Relaxed structures: LaBiAl2O6

In LaBiAl2O6, every Bi atom was replaced by Sc, As, Y or Lu. Each began in the structure of LaBiAl2O6, and the atoms and the lattice relaxed within its symmetry.

LaScAl2O6 (R32), unstable to distortion according to a learned potential, relaxed in r2SCAN (VASP):
{"group": "R32", "cell": {"a": 5.254, "c": 12.868}, "sites": [["Al", "6c", 0, 0, 0.2511], ["La", "3a", 0, 0, 0], ["O", "9d", 0, 0.4466, 0], ["O", "9e", 0, 0.5979, 0.5], ["Sc", "3b", 0, 0, 0.5]]}

LaAsAl2O6 (R32), unstable to distortion according to a learned potential, relaxed in PBE (VASP):
{"group": "R32", "cell": {"a": 5.32, "c": 13.06}, "sites": [["Al", "6c", 0, 0, 0.2524], ["As", "3b", 0, 0, 0.5], ["La", "3a", 0, 0, 0], ["O", "9d", 0, 0.4446, 0], ["O", "9e", 0, 0.5925, 0.5]]}
